Relaxed structures: CdSnO3

In CdSnO3, one Sn atom in 6 was replaced by In, Sb or Bi. All runs used one cell of 30 atoms, in which the atoms and the lattice relaxed.

In substituting for Sn in CdSnO3 (P21/m), 1 in 6, spin-polarized, relaxed in r2SCAN:
30
Lattice="5.8486 -3.2669 -0.0512 -3.1619 -0.0037 -7.8345 5.8523 6.5404 -0.0481" pbc="T T T"
O 0.598 2.453 -7.177
O 6.455 2.451 -7.231
O 0.619 -0.82 -7.114
Sn 5.188 4.084 -6.557
Sn -0.667 0.819 -6.503
Sn 5.2 0.817 -6.537
O 4.02 5.721 -6.06
O 4.013 -0.813 -6.029
O 4.03 2.448 -6.035
Cd 1.995 -0.824 -5.268
Cd 7.898 2.457 -5.294
Cd 2.05 2.453 -5.243
O 0.554 0.832 -4.895
O 6.427 0.818 -4.95
O 6.39 4.07 -4.935
O 2.087 -0.839 -3.079
O 2.099 2.459 -2.985
O 7.968 2.46 -3.043
Cd 6.493 0.837 -2.683
Cd 0.668 0.8 -2.604
Cd 6.491 4.086 -2.642
O 4.557 -2.551 -1.903
O 4.544 0.922 -1.911
O 4.5 4.085 -1.886
In 3.424 -0.818 -1.455
Sn 3.339 2.457 -1.391
Sn 9.197 2.454 -1.445
O 7.937 0.823 -0.73
O 2.082 0.851 -0.683
O 7.927 4.055 -0.737

In substituting for Sn in CdSnO3 (P21/m), 1 in 6, spin-polarized, relaxed in PBEsol:
30
Lattice="5.8376 -3.2688 -0.043 -3.166 -0.0016 -7.8567 5.8385 6.5393 -0.0413" pbc="T T T"
O 6.444 2.446 -7.236
O 0.603 2.457 -7.192
O 0.607 -0.819 -7.137
Sn 5.177 4.086 -6.563
Sn -0.663 0.817 -6.517
Sn 5.187 0.815 -6.542
O 4.001 5.721 -6.052
O 4.002 -0.814 -6.027
O 4.016 2.447 -6.027
Cd 1.996 -0.826 -5.276
Cd 2.043 2.449 -5.254
Cd 7.877 2.458 -5.297
O 0.567 0.838 -4.902
O 6.431 0.816 -4.948
O 6.391 4.062 -4.934
O 2.056 -0.835 -3.07
O 2.068 2.461 -2.992
O 7.928 2.459 -3.043
Cd 6.47 0.837 -2.682
Cd 0.655 0.796 -2.615
Cd 6.471 4.09 -2.645
O 4.54 -2.544 -1.917
O 4.527 0.915 -1.929
O 4.487 4.085 -1.904
In 3.4 -0.818 -1.444
Sn 3.325 2.456 -1.393
Sn 9.171 2.454 -1.436
O 7.913 0.821 -0.726
O 2.065 0.862 -0.685
O 7.897 4.04 -0.728

Sb substituting for Sn in CdSnO3 (P21/m), 1 in 6, relaxed in r2SCAN:
30
Lattice="5.8584 -3.2623 -0.034 -3.1887 -0.0001 -7.9023 5.8592 6.5259 -0.0342" pbc="T T T"
O 0.622 -0.812 -7.32
O 0.591 2.426 -7.285
O 6.449 2.467 -7.321
Sn 5.227 0.819 -6.577
Sn 5.23 4.072 -6.551
Sn -0.628 0.82 -6.517
O 4.071 -0.817 -6.057
O 4.062 2.451 -6.059
O 4.087 5.709 -6.039
Cd 2.107 -0.81 -5.259
Cd 7.947 2.439 -5.298
Cd 2.08 2.452 -5.261
O 6.455 0.819 -4.988
O 6.491 4.099 -4.993
O 0.617 0.794 -4.945
O 2.073 2.43 -2.98
O 7.924 2.457 -3.014
O 2.114 -0.809 -2.947
Cd 0.569 0.829 -2.691
Cd 6.448 0.807 -2.714
Cd 6.437 4.075 -2.74
O 4.428 -2.375 -1.903
O 4.432 0.743 -1.901
O 4.467 4.081 -1.921
Sb 3.265 -0.813 -1.367
Sn 9.153 2.44 -1.436
Sn 3.3 2.454 -1.401
O 2.067 0.743 -0.669
O 7.917 0.814 -0.701
O 7.931 4.153 -0.703

Sb substituting for Sn in CdSnO3 (P21/m), 1 in 6, relaxed in PBEsol:
30
Lattice="5.8429 -3.2672 -0.0214 -3.1972 0.0003 -7.9243 5.8443 6.5368 -0.0223" pbc="T T T"
O 0.613 -0.813 -7.329
O 0.585 2.432 -7.297
O 6.427 2.47 -7.321
Sn 5.206 0.821 -6.575
Sn 5.207 4.08 -6.55
Sn -0.635 0.822 -6.529
O 4.046 -0.817 -6.043
O 4.037 2.455 -6.046
O 4.06 5.719 -6.026
Cd 2.09 -0.811 -5.264
Cd 7.916 2.444 -5.287
Cd 2.064 2.456 -5.265
O 0.622 0.797 -4.951
O 6.446 0.821 -4.981
O 6.479 4.106 -4.986
O 2.081 -0.81 -2.954
O 2.046 2.435 -2.986
O 7.877 2.46 -3.005
Cd 0.564 0.832 -2.698
Cd 6.425 0.806 -2.708
Cd 6.414 4.083 -2.733
O 4.417 -2.388 -1.916
O 4.423 0.752 -1.913
O 4.453 4.088 -1.931
Sb 3.251 -0.815 -1.367
Sn 9.119 2.443 -1.421
Sn 3.283 2.46 -1.398
O 2.05 0.749 -0.667
O 7.885 0.816 -0.685
O 7.899 4.156 -0.688

Bi substituting for Sn in CdSnO3 (P21/m), 1 in 6, spin-polarized, relaxed in r2SCAN:
30
Lattice="5.8601 -3.3058 -0.031 -3.1939 -0.0006 -7.9007 5.8632 6.6171 -0.0315" pbc="T T T"
O 6.435 2.471 -7.271
O 0.593 -0.83 -7.185
O 0.574 2.496 -7.243
Sn 5.195 4.124 -6.557
Sn -0.66 0.84 -6.529
Sn 5.213 0.83 -6.545
O 4.043 5.796 -6.069
O 4.045 -0.818 -6.028
O 4.044 2.473 -6.038
Cd 2.02 -0.842 -5.313
Cd 2.051 2.482 -5.276
Cd 7.915 2.498 -5.3
O 0.586 0.843 -4.955
O 6.465 0.832 -4.98
O 6.42 4.119 -4.968
O 2.021 -0.867 -3.05
O 2.07 2.494 -2.978
O 7.948 2.508 -3.012
Cd 0.653 0.831 -2.69
Cd 6.508 0.857 -2.729
Cd 6.429 4.103 -2.686
O 4.546 1.041 -1.967
O 4.566 -2.692 -1.934
O 4.454 4.136 -1.888
Bi 3.433 -0.834 -1.473
Sn 9.151 2.443 -1.398
Sn 3.287 2.528 -1.369
O 7.909 0.832 -0.675
O 2.085 0.867 -0.659
O 7.941 4.101 -0.684

Bi substituting for Sn in CdSnO3 (P21/m), 1 in 6, spin-polarized, relaxed in PBEsol (doubtful):
30
Lattice="5.8474 -3.3055 -0.0197 -3.202 0.0003 -7.9321 5.8485 6.613 -0.0205" pbc="T T T"
O 0.569 2.49 -7.271
O 6.419 2.472 -7.287
O 0.593 -0.828 -7.212
Sn 5.199 0.828 -6.557
Sn 5.179 4.119 -6.562
Sn -0.664 0.842 -6.544
O 4.026 5.791 -6.063
O 4.026 -0.817 -6.026
O 4.026 2.469 -6.033
Cd 2.011 -0.838 -5.321
Cd 2.043 2.481 -5.283
Cd 7.895 2.493 -5.299
O 0.595 0.843 -4.968
O 6.462 0.831 -4.984
O 6.422 4.115 -4.972
O 1.995 -0.859 -3.054
O 2.043 2.489 -2.983
O 7.911 2.505 -3.008
Cd 0.632 0.833 -2.708
Cd 6.481 0.854 -2.728
Cd 6.409 4.1 -2.698
O 4.517 0.997 -1.971
O 4.536 -2.647 -1.943
O 4.446 4.132 -1.904
Bi 3.386 -0.832 -1.455
Sn 9.125 2.443 -1.39
Sn 3.274 2.522 -1.373
O 7.884 0.83 -0.664
O 2.063 0.857 -0.655
O 7.907 4.102 -0.668
